Relaxed structures: Ag8Bi4Sb4TeSe15

A second Te atom was put on Se sites at different distances from the first, in Te-doped Ag2BiSbSe4. All runs used one cell of 32 atoms, in which the atoms and the lattice relaxed.

Ag8Bi4Sb4TeSe15 (Pm), relaxed in r2SCAN:
{"group": "Pm", "cell": {"a": 8.274, "b": 8.244, "c": 11.6, "beta": 90.17}, "sites": [["Ag", "1a", 0.0025, 0, 0.0012], ["Ag", "1a", 0.5034, 0, 0.9917], ["Ag", "1b", 0.0001, 0.5, 0.5001], ["Ag", "1b", 0.5004, 0.5, 0.4999], ["Ag", "2c", 0.2428, 0.2599, 0.2511], ["Ag", "2c", 0.7497, 0.2499, 0.7501], ["Bi", "1a", 0.0006, 0, 0.5006], ["Bi", "1a", 0.5005, 0, 0.5051], ["Bi", "1b", 0.0017, 0.5, 0.9985], ["Bi", "1b", 0.502, 0.5, 0.9999], ["Sb", "2c", 0.2488, 0.2511, 0.7509], ["Sb", "2c", 0.7534, 0.252, 0.2502], ["Se", "1a", 0.4996, 0, 0.7568], ["Se", "1a", 0.9972, 0, 0.2458], ["Se", "1a", 0.9997, 0, 0.7555], ["Se", "1b", 0.0003, 0.5, 0.7452], ["Se", "1b", 0.0058, 0.5, 0.2551], ["Se", "1b", 0.5002, 0.5, 0.7455], ["Se", "1b", 0.5052, 0.5, 0.2549], ["Se", "2c", 0.2499, 0.2451, 0.9998], ["Se", "2c", 0.2506, 0.2564, 0.5003], ["Se", "2c", 0.7509, 0.2565, 0.502], ["Se", "2c", 0.7526, 0.2446, 0.9984], ["Te", "1a", 0.4834, 0, 0.2383]]}

Ag8Bi4Sb4TeSe15 (Pm), relaxed in PBEsol:
{"group": "Pm", "cell": {"a": 8.149, "b": 8.126, "c": 11.423, "beta": 90.13}, "sites": [["Ag", "1a", 0.0023, 0, 0.0008], ["Ag", "1a", 0.5024, 0, 0.9921], ["Ag", "1b", 0.0009, 0.5, 0.5006], ["Ag", "1b", 0.5011, 0.5, 0.4999], ["Ag", "2c", 0.242, 0.2595, 0.2504], ["Ag", "2c", 0.7499, 0.2499, 0.7502], ["Bi", "1a", 0.0014, 0, 0.5004], ["Bi", "1a", 0.5017, 0, 0.5051], ["Bi", "1b", 0.0012, 0.5, 0.9987], ["Bi", "1b", 0.502, 0.5, 0], ["Sb", "2c", 0.249, 0.2511, 0.7504], ["Sb", "2c", 0.753, 0.252, 0.2505], ["Se", "1a", 0.0019, 0, 0.2431], ["Se", "1a", 0.5042, 0, 0.7588], ["Se", "1a", 0.9949, 0, 0.758], ["Se", "1b", 0.0089, 0.5, 0.2582], ["Se", "1b", 0.4995, 0.5, 0.2576], ["Se", "1b", 0.5051, 0.5, 0.7427], ["Se", "1b", 0.9953, 0.5, 0.743], ["Se", "2c", 0.2501, 0.2401, 0.0025], ["Se", "2c", 0.2511, 0.2616, 0.4974], ["Se", "2c", 0.7514, 0.2618, 0.5049], ["Se", "2c", 0.7526, 0.2391, 0.9958], ["Te", "1a", 0.479, 0, 0.2368]]}

Ag8Bi4Sb4TeSe15 (Pm), relaxed in HSE06:
{"group": "Pm", "cell": {"a": 8.277, "b": 8.243, "c": 11.609, "beta": 90.23}, "sites": [["Ag", "1a", 0.0033, 0, 0.0015], ["Ag", "1a", 0.5048, 0, 0.991], ["Ag", "1b", 0.5, 0.5, 0.4998], ["Ag", "1b", 0.9992, 0.5, 0.5001], ["Ag", "2c", 0.2424, 0.2603, 0.2517], ["Ag", "2c", 0.7496, 0.2496, 0.7499], ["Bi", "1a", 0, 0, 0.5006], ["Bi", "1a", 0.4996, 0, 0.5047], ["Bi", "1b", 0.0027, 0.5, 0.9984], ["Bi", "1b", 0.5025, 0.5, 0.9999], ["Sb", "2c", 0.2489, 0.2511, 0.7512], ["Sb", "2c", 0.7532, 0.252, 0.2499], ["Se", "1a", 0.0032, 0, 0.7543], ["Se", "1a", 0.4961, 0, 0.7551], ["Se", "1a", 0.9942, 0, 0.2475], ["Se", "1b", 0.0022, 0.5, 0.2535], ["Se", "1b", 0.0037, 0.5, 0.7467], ["Se", "1b", 0.4969, 0.5, 0.747], ["Se", "1b", 0.5089, 0.5, 0.2534], ["Se", "2c", 0.2504, 0.2538, 0.5022], ["Se", "2c", 0.2508, 0.2475, 0.9985], ["Se", "2c", 0.7505, 0.2537, 0.5001], ["Se", "2c", 0.7531, 0.2472, 0.0005], ["Te", "1a", 0.4853, 0, 0.2386]]}

Ag4Bi2Sb2TeSe7 (P1), close pair, relaxed in r2SCAN:
32
Lattice="-8.2743 -0.0065 -0.0083 -0.0066 -8.3221 -0.0066 0.0117 0.0094 11.6349" pbc="T T T"
Ag -0.052 -8.246 -0.006
Bi -4.096 -4.196 -0.008
Te -6.366 -2.074 0.081
Te -0.028 -4.048 2.789
Se -0.039 -8.281 2.868
Sb -6.159 -6.254 2.894
Ag -2.126 -2.005 2.908
Sb -2.063 -6.295 2.95
Se -4.155 -4.225 2.962
Ag -6.103 -2.043 2.999
Se -4.129 -0.045 2.961
Se -6.157 -6.252 5.833
Se -2.122 -6.252 5.819
Ag -4.119 -4.165 5.811
Se -6.16 -2.092 5.783
Se -2.113 -2.086 5.812
Bi -8.264 -0.008 5.805
Ag -4.121 -0.004 5.811
Bi 0.001 -4.169 5.871
Ag -6.182 -6.23 8.721
Ag -2.045 -6.231 8.722
Se -4.15 -4.148 8.659
Sb -6.147 -2.054 8.676
Sb -2.032 -2.073 8.721
Se -4.164 -0.006 8.654
Se -0.03 -4.139 8.784
Se -0.015 0.004 8.761
Ag -0.026 -4.259 11.53
Bi -4.087 -8.304 11.601
Se -1.979 -6.254 11.585
Se -6.201 -6.247 11.609
Se -2.037 -2.072 11.621

Ag4Bi2Sb2TeSe7 (P1), close pair, relaxed in PBEsol:
32
Lattice="-8.1528 -0.005 -0.0058 -0.005 -8.1927 -0.0038 0.0081 0.0056 11.4604" pbc="T T T"
Ag -0.065 -8.13 -0.001
Se -1.974 -2.048 0.015
Te -6.297 -2.039 0.106
Te -0.019 -3.95 2.732
Se -0.007 0.002 2.801
Sb -6.088 -6.173 2.857
Sb -2.054 -6.178 2.901
Se -4.07 -4.109 2.947
Ag -2.106 -1.984 2.852
Ag -6.037 -1.996 2.956
Se -4.063 -0.075 2.95
Ag -4.074 -4.109 5.722
Se -6.026 -2.065 5.678
Se -2.125 -2.058 5.69
Ag -4.073 -0.012 5.725
Bi 0.001 -0.007 5.728
Se -6.02 -6.162 5.776
Se -2.13 -6.158 5.775
Bi -0.005 -4.118 5.788
Se -4.068 -8.156 8.495
Se -4.063 -4.129 8.498
Sb -6.09 -2.032 8.544
Ag -6.104 -6.141 8.59
Ag -2.03 -6.137 8.594
Sb -2.035 -2.038 8.587
Se -8.145 -8.155 8.654
Se -8.139 -4.121 8.676
Bi -4.031 -8.171 11.427
Se -6.16 -6.155 11.403
Se -1.908 -6.153 11.396
Ag -0.041 -4.174 11.368
Bi -4.034 -4.126 11.453

Ag4Bi2Sb2TeSe7 (P1), middle pair, relaxed in r2SCAN:
32
Lattice="-8.2714 -0.0013 -0.0149 -0.0013 -8.3212 -0.013 0.021 0.0185 11.6348" pbc="T T T"
Ag -0.004 -0.021 0.013
Te -8.264 -4.026 2.746
Se -8.255 -8.285 2.822
Sb -2.094 -6.259 2.848
Sb -6.196 -6.272 2.878
Se -4.122 -4.208 2.922
Ag -6.126 -2.012 2.908
Ag -2.149 -2.022 2.922
Se -4.124 -0.043 2.934
Se -6.161 -6.241 5.808
Ag -4.182 -4.072 5.786
Se -6.096 -2.074 5.789
Se -2.065 -2.075 5.813
Ag -4.18 -0.071 5.802
Bi -8.224 -0.018 5.809
Te -2.23 -6.234 5.919
Bi -8.22 -4.132 5.859
Ag -6.168 -6.225 8.69
Se -4.13 -4.126 8.674
Sb -2.04 -2.055 8.732
Se -4.127 -0.011 8.68
Ag -2.023 -6.224 8.812
Se -8.238 -4.13 8.787
Sb -6.156 -2.058 8.756
Se -8.24 0.001 8.775
Ag 0.018 -4.174 11.532
Se -6.225 -6.247 11.586
Se -2.014 -6.246 11.58
Bi -4.122 -4.157 11.61
Se -6.219 -2.063 11.607
Se -2.009 -2.062 11.621
Bi -4.119 -0.002 11.603

Ag4Bi2Sb2TeSe7 (P1), middle pair, relaxed in PBEsol:
32
Lattice="-8.1547 -0.001 -0.012 -0.0011 -8.1952 -0.0096 0.0169 0.0138 11.4545" pbc="T T T"
Se -6.191 -2.052 0.009
Se -1.961 -2.05 0.025
Ag -8.153 -0.021 -0.007
Te -8.15 -3.929 2.69
Sb -6.093 -6.168 2.84
Sb -2.048 -6.17 2.81
Se -8.146 -0.008 2.761
Se -4.072 -4.1 2.916
Ag -6.035 -1.983 2.852
Ag -2.108 -1.981 2.865
Se -4.071 -0.069 2.931
Ag -4.128 -4.026 5.703
Se -2.087 -2.05 5.693
Se -5.981 -2.049 5.672
Ag -4.127 -0.072 5.721
Bi -8.112 -0.025 5.714
Se -6.033 -6.152 5.757
Bi -8.109 -4.081 5.769
Te -2.233 -6.148 5.856
Se -4.073 -8.168 8.511
Se -4.073 -4.107 8.509
Ag -6.085 -6.134 8.562
Sb -6.08 -2.03 8.611
Sb -2.016 -2.028 8.588
Se -8.128 -8.157 8.66
Ag -2.01 -6.133 8.681
Se -8.125 -4.109 8.677
Se -6.183 -6.156 11.381
Se -1.941 -6.157 11.384
Bi -4.065 -4.096 11.436
Ag 0.016 -4.105 11.359
Bi -4.065 -0.005 11.429

Ag4Bi2Sb2TeSe7 (P2/m), far pair, relaxed in r2SCAN:
{"group": "P2/m", "cell": {"a": 8.276, "b": 8.271, "c": 11.703, "beta": 90.37}, "sites": [["Ag", "1a", 0, 0, 0], ["Ag", "1d", 0.5, 0, 0], ["Ag", "1f", 0, 0.5, 0.5], ["Ag", "1h", 0.5, 0.5, 0.5], ["Ag", "4o", 0.2426, 0.26, 0.2519], ["Bi", "1b", 0, 0.5, 0], ["Bi", "1c", 0, 0, 0.5], ["Bi", "1e", 0.5, 0.5, 0], ["Bi", "1g", 0.5, 0, 0.5], ["Sb", "4o", 0.2463, 0.2527, 0.7509], ["Se", "2m", 0.0028, 0, 0.7538], ["Se", "2n", 0.0055, 0.5, 0.2538], ["Se", "2n", 0.496, 0.5, 0.7466], ["Se", "4o", 0.2475, 0.2457, 0.9984], ["Se", "4o", 0.2498, 0.2567, 0.501], ["Te", "2m", 0.482, 0, 0.2382]]}

Ag4Bi2Sb2TeSe7 (P2/m), far pair, relaxed in PBEsol:
{"group": "P2/m", "cell": {"a": 8.158, "b": 8.156, "c": 11.505, "beta": 90.28}, "sites": [["Ag", "1b", 0, 0.5, 0], ["Ag", "1c", 0, 0, 0.5], ["Ag", "1e", 0.5, 0.5, 0], ["Ag", "1g", 0.5, 0, 0.5], ["Ag", "4o", 0.2585, 0.2596, 0.2492], ["Bi", "1a", 0, 0, 0], ["Bi", "1d", 0.5, 0, 0], ["Bi", "1f", 0, 0.5, 0.5], ["Bi", "1h", 0.5, 0.5, 0.5], ["Sb", "4o", 0.253, 0.2527, 0.7499], ["Se", "2m", 0.4986, 0, 0.2568], ["Se", "2n", 0.0016, 0.5, 0.2432], ["Se", "2n", 0.4918, 0.5, 0.243], ["Se", "4o", 0.2503, 0.2619, 0.0023], ["Se", "4o", 0.2523, 0.2406, 0.4983], ["Te", "2m", 0.0223, 0, 0.263]]}

Ag4Bi2Sb2TeSe7 (P2/m), far pair, relaxed in HSE06:
{"group": "P2/m", "cell": {"a": 8.275, "b": 8.272, "c": 11.719, "beta": 90.49}, "sites": [["Ag", "1a", 0, 0, 0], ["Ag", "1d", 0.5, 0, 0], ["Ag", "1f", 0, 0.5, 0.5], ["Ag", "1h", 0.5, 0.5, 0.5], ["Ag", "4o", 0.242, 0.2599, 0.253], ["Bi", "1b", 0, 0.5, 0], ["Bi", "1c", 0, 0, 0.5], ["Bi", "1e", 0.5, 0.5, 0], ["Bi", "1g", 0.5, 0, 0.5], ["Sb", "4o", 0.2465, 0.2527, 0.7515], ["Se", "2m", 0.0057, 0, 0.7523], ["Se", "2n", 0.002, 0.5, 0.2521], ["Se", "2n", 0.4924, 0.5, 0.7484], ["Se", "4o", 0.2478, 0.2482, 0.9966], ["Se", "4o", 0.25, 0.2538, 0.5032], ["Te", "2m", 0.4838, 0, 0.239]]}
